Computed properties of Ca2NbSnO6 (Pmm2)

Ca2NbSnO6 was modelled from Ba2TiSnO6 (Pmm2; itself made from BaTiO3 by substitution) by replacing Ba by Ca, then replacing Ti by Nb.

The geometry is from PBEsol (VASP, 520 eV cutoff) under symmetry constraints. Values from the machine-learned potential SevenNet-l3i5 follow a separate relaxation.

Computing times, on virtual CPUs of a shared server
Method | k-points | One run
PBEsol (VASP) | 9×5×8 | 6 min on 1 CPU
SevenNet-l3i5 | n/a | under 1 s on 1 CPU
One run is the wall time to compute the 10-atom cell from scratch, at fixed geometry with those k-points, plus any analysis of its bands, orbitals and charges, which differs between methods.

A machine-learned potential finds that this structure, once disturbed, distorts and gains at least 128 meV per atom. The density of states is a broadened average over interpolated bands, and can be 20% or more from the value at the Fermi level itself.

The crystal is orthorhombic (Pmm2). Its primitive cell in fractional coordinates:
a, b, c = 4.029, 8.036, 4.095 Å; α, β, γ = 90°, 90°, 90°
O 0 0.2566 0.0036
O 0.5 0 0.0148
O 0 0 0.5607
O 0 0.7434 0.0036
O 0.5 0.5 0.0633
O 0 0.5 0.5612
Nb 0 0.5 0.0871
Sn 0 0 0.074
Ca 0.5 0.25 0.6759
Ca 0.5 0.75 0.6759

Formation energy (eV/atom): PBEsol gives −2.522, SevenNet-l3i5 gives −2.369
Volume per atom (Å³): PBEsol gives 13.26, SevenNet-l3i5 gives 13.85
Density of states at E_F (states/eV per atom): PBEsol gives 0.24

It has no band gap in PBEsol, and the states at the Fermi level are mainly Nb d.

At 0 K, SevenNet-l3i5 finds it unstable, with imaginary vibration at the zone centre (down to 50i cm⁻¹).